Crystal record: Sn3GeTeSe3 (Cm)

This crystal was built from GeTe (R3m) by replacing 75% of the Ge by Sn in an ordered pattern, then replacing 75% of the Te by Se in an ordered pattern.

Method
Structure relaxed by PBEsol in the program VASP. Relaxed separately: the machine-learned potential PET-OMat-S.

Computing times, on virtual CPUs of a shared server
Method | k-points | One run
PBEsol (VASP) | 4×4×4 | 2.6 min on 1 CPU
PET-OMat-S | n/a | under 1 s on 1 CPU
One run is the wall time to compute the 8-atom cell from scratch, at fixed geometry with those k-points, plus any analysis of its bands, orbitals and charges, which differs between methods.

The relaxed crystal lies within 0.1 Å of the higher symmetry Amm2. In a test of crystals so near a higher symmetry, about one in twenty had stopped over 1 meV per atom short of its minimum.

Structure
The crystal is monoclinic, Cm (No. 8), with a = 8.538 Å, b = 8.468 Å, c = 5.935 Å, β = 90.0°. Its sites are Ge 2a (0.024, 0, 0.011); Sn 4b (0.241, 0.243, 0.508), 2a (0.494, 0, 0.008); Se 2a (0.484, 0, 0.512), 4b (0.226, 0.235, 0.011); Te 2a (0.980, 0, 0.514). Ge has 4 Se at 2.63 to 3.40 and 2 Te at 2.97 to 3.01 Å.

Properties
Property | Method and value
Formation energy (eV/atom) | PBEsol gives −0.327, PET-OMat-S gives −0.340
Volume per atom (Å³) | PBEsol gives 26.82, PET-OMat-S gives 29.22

It has no band gap in PBEsol.

Stability
At 0 K, PET-OMat-S finds it unstable against strain. Its PBEsol energy of mixing from Sn3GeTe4 and Sn3GeSe4 in the R3m structure is +13 meV/atom.